Crystal record: EuGaAl2As (P3m1)

The starting structure is that of EuAl2Si2 (P-3m1), with Si replaced by equal parts of Ga and As in one ordered arrangement.

PBEsol: plane-wave DFT, gave the structure
MACE-MPA-0: machine-learned potential, relaxed for itself

Computing times, on virtual CPUs of a shared Intel Xeon (Granite Rapids) server
Method | k-points | One run
PBEsol | 10×10×5 | 90 s on 2 CPUs
MACE-MPA-0 | n/a | under 1 s on 1 CPU
One run is the wall time to compute the 5-atom cell from scratch, at fixed geometry with those k-points, plus any analysis of its bands, orbitals and charges, which differs between methods.

The density of states is a broadened average over interpolated bands, and can be 20% or more from the value at the Fermi level itself. The orbitals' densities at the program's own Fermi level add up to more than the PBEsol density of states. Two such values in three are over 10% too low, and some by half. PBEsol: This metal's shear constants change too much with the k-mesh or smearing to give. PBEsol: Without U the 4f levels lie too near the Fermi level. Bulk EuGaAl2As was computed with parallel spins. At its relaxed geometry under PBEsol, the lower of two antiparallel starts ends within 15 meV per magnetic atom, so the true order is left open.

data_EuGaAl2As
_symmetry_space_group_name_H-M 'P3m1'
_symmetry_Int_Tables_number 156
_cell_length_a 4.226
_cell_length_b 4.226
_cell_length_c 6.975
_cell_angle_alpha 90
_cell_angle_beta 90
_cell_angle_gamma 120
loop_
_atom_site_label
_atom_site_fract_x
_atom_site_fract_y
_atom_site_fract_z
Al1 0.3333 0.6667 0.3555
Al2 0 0 0.6215
Ga1 0 0 0.2633
As1 0.3333 0.6667 0.7489
Eu1 0.6667 0.3333 0.0109

At 0 K, PBEsol finds no imaginary vibration at the zone centre.

Formation energy (eV/atom): PBEsol gives −0.465, MACE-MPA-0 gives −0.431
Spin moment per atom (μB): PBEsol gives 1.38
Volume per atom (Å³): PBEsol gives 21.58, MACE-MPA-0 gives 22.87
Bulk modulus (GPa): PBEsol gives 59, MACE-MPA-0 gives 48
Density of states at E_F (states/eV per atom): PBEsol gives 0.61
Highest phonon at Γ (cm⁻¹): PBEsol gives 293, MACE-MPA-0 gives 270

It has no band gap in PBEsol, and the states at the Fermi level are mainly Eu f.